Relaxed structures: AuAg2Sn4

Films of AuAg2Sn4 with (001) faces were cut to different thicknesses. Each has the bulk's composition, and bare surfaces. Indices refer to the conventional cell of the ordered crystal (C2/m). The in-plane lattice was held at the bulk's, and all atoms relaxed.

AuAg2Sn4 (C2/m), relaxed in PBEsol (Quantum ESPRESSO):
{"group": "C2/m", "cell": {"a": 13.078, "b": 4.384, "c": 5.803, "beta": 107.89}, "sites": [["Ag", "4i", 0.2183, 0, 0.3367], ["Au", "2a", 0, 0, 0], ["Sn", "4i", 0.0597, 0.5, 0.3193], ["Sn", "4i", 0.1735, 0, 0.8178]]}

The (001) surface of AuAg2Sn4 (C2/m), 5.5 Å film, relaxed in r2SCAN (VASP):
7
Lattice="6.9847 -0.0072 0 -1.4081 4.2128 0 0 0 16.729" pbc="T T F"
Sn 5.265 4.101 6.517
Sn 2.128 3.053 7.087
Ag 4.567 1.526 7.43
Au 1.7 0.568 8.365
Ag 4.41 3.816 9.299
Sn -0.135 2.296 9.642
Sn 3.712 1.241 10.212

The (001) surface of AuAg2Sn4 (C2/m), 5.5 Å film, relaxed in PBEsol (Quantum ESPRESSO):
7
Lattice="6.8973 -0.0059 0 -1.3897 4.1579 0 0 0 16.729" pbc="T T F"
Sn 5.208 4.052 6.516
Sn 2.1 3.013 7.076
Ag 4.498 1.503 7.445
Au 1.679 0.561 8.365
Ag 4.368 3.771 9.284
Sn -0.131 2.267 9.653
Sn 3.658 1.223 10.213

The (001) surface of AuAg2Sn4 (C2/m), 11.0 Å film, relaxed in r2SCAN (VASP):
14
Lattice="6.9847 -0.0072 0 -1.4081 4.2128 0 0 0 22.2513" pbc="T T F"
Ag 3.935 1.315 6.596
Sn 1.306 2.778 6.716
Sn 4.842 3.96 7.228
Au 1.741 0.582 8.47
Sn 4.254 1.422 9.346
Sn 0.789 2.605 10.149
Ag 5.076 4.038 10.165
Ag 5.601 1.872 12.086
Sn 2.904 3.312 12.102
Sn 0.847 0.283 12.905
Au 3.36 1.123 13.782
Sn 5.835 1.95 15.024
Sn 2.386 3.139 15.535
Ag 1.166 0.39 15.655

The (001) surface of AuAg2Sn4 (C2/m), 11.0 Å film, relaxed in PBEsol (Quantum ESPRESSO):
14
Lattice="6.8973 -0.0059 0 -1.3897 4.1579 0 0 0 22.2513" pbc="T T F"
Ag 3.862 1.291 6.666
Sn 1.289 2.742 6.713
Sn 4.753 3.9 7.237
Au 1.674 0.56 8.462
Sn 4.149 1.387 9.419
Sn 0.76 2.565 10.163
Ag 5.004 3.984 10.162
Ag 5.541 1.852 12.089
Sn 2.887 3.276 12.088
Sn 0.888 0.297 12.832
Au 3.363 1.124 13.789
Sn 5.791 1.936 15.014
Sn 2.358 3.099 15.538
Ag 1.175 0.393 15.585

The (001) surface of AuAg2Sn4 (C2/m), 16.6 Å film, relaxed in r2SCAN (VASP):
21
Lattice="6.9847 -0.0072 0 -1.4081 4.2128 0 0 0 27.7736" pbc="T T F"
Ag 4.01 1.34 6.573
Sn 1.385 2.805 6.618
Sn 4.905 3.981 7.218
Au 1.806 0.604 8.359
Sn 4.312 1.441 9.343
Sn 0.866 2.631 10.035
Ag 5.186 4.075 10.149
Ag 5.624 1.88 11.991
Sn 2.936 3.323 12.078
Sn 0.908 0.303 12.924
Au 3.4 1.136 13.887
Sn 5.893 1.97 14.85
Sn 2.456 3.163 15.696
Ag 1.176 0.393 15.783
Ag 0.207 2.411 17.625
Sn 4.527 3.855 17.739
Sn 2.489 0.832 18.431
Au 4.994 1.669 19.415
Sn 0.487 2.505 20.555
Ag 2.791 0.933 21.201
Sn 4.007 3.681 21.156

The (001) surface of AuAg2Sn4 (C2/m), 16.6 Å film, relaxed in PBEsol (Quantum ESPRESSO):
21
Lattice="6.8973 -0.0059 0 -1.3897 4.1579 0 0 0 27.7736" pbc="T T F"
Ag 3.855 1.288 6.666
Sn 1.282 2.74 6.658
Sn 4.741 3.896 7.255
Au 1.666 0.557 8.407
Sn 4.14 1.384 9.427
Sn 0.76 2.565 10.107
Ag 5.026 3.991 10.181
Ag 5.512 1.842 12.046
Sn 2.858 3.267 12.094
Sn 0.897 0.3 12.874
Au 3.358 1.122 13.887
Sn 5.818 1.945 14.9
Ag 1.204 0.402 15.728
Sn 2.468 3.136 15.679
Ag 0.3 2.411 17.592
Sn 4.566 3.837 17.667
Sn 2.575 0.861 18.347
Au 5.05 1.688 19.367
Sn 0.585 2.507 20.518
Ag 2.861 0.956 21.108
Sn 4.044 3.663 21.116
